NiPdIr4Si4 (C2/m)

NiPdIr4Si4 was built from RuIr2Si2 (P-3m1) by replacing Ru by Ni, then replacing 50% of the Ni by Pd in an ordered pattern.

r2SCAN: meta-GGA DFT, gave the structure
HSE06: hybrid DFT, relaxed for itself
SevenNet-l3i5: machine-learned potential, relaxed for itself

Computing times, on virtual CPUs of a shared AMD EPYC server
Method | k-points | One run
r2SCAN | 8×8×8 | 3.6 min on 1 CPU
r2SCAN (second run) | 8×8×8 | 91 s on 1 CPU
HSE06 | 8×8×8 | 71 s on 12 CPUs
HISS | 8×8×8 | 75 s on 12 CPUs
SevenNet-l3i5 | n/a | under 1 s on 1 CPU
One run is the wall time to compute the 10-atom cell from scratch, at fixed geometry with those k-points, plus any analysis of its bands, orbitals and charges, which differs between methods.

The properties listed below are for a state with no moment on Ni. HSE06 tends to make a metal's bands too wide and its moments too large, so a GGA is often nearer to measurement. The density of states is a broadened average over interpolated bands, and can be 20% or more from the value at the Fermi level itself.

data_NiPdIr4Si4
_symmetry_space_group_name_H-M 'C2/m'
_symmetry_Int_Tables_number 12
_cell_length_a 12.127
_cell_length_b 4.006
_cell_length_c 6.913
_cell_angle_alpha 90
_cell_angle_beta 124.12
_cell_angle_gamma 90
loop_
_atom_site_label
_atom_site_fract_x
_atom_site_fract_y
_atom_site_fract_z
Si1 0.4015 0 0.0757
Si2 0.0964 0 0.4359
Pd1 0 0 0
Ni1 0 0.5 0.5
Ir1 0.159 0 0.8233
Ir2 0.6575 0 0.3266

At 0 K, PBEsol in a DFT program finds no imaginary vibration at the zone centre. Its r2SCAN energy of mixing from NiIr2Si2 and PdIr2Si2 in the P-3m1 structure is +8 meV/atom.

Formation energy (eV/atom): r2SCAN gives −0.573, HSE06 gives −0.669, SevenNet-l3i5 gives −0.580
Volume per atom (Å³): r2SCAN gives 13.90, HSE06 gives 13.77, SevenNet-l3i5 gives 14.45
Bulk modulus (GPa): r2SCAN gives 227, SevenNet-l3i5 gives 187
Density of states within 0.4 eV of E_F (states/eV per atom): r2SCAN gives 0.42, HSE06 gives 0.31
Shear modulus (GPa): r2SCAN gives 51, SevenNet-l3i5 gives 39

It has no band gap in r2SCAN. It has none in HSE06 or HISS either.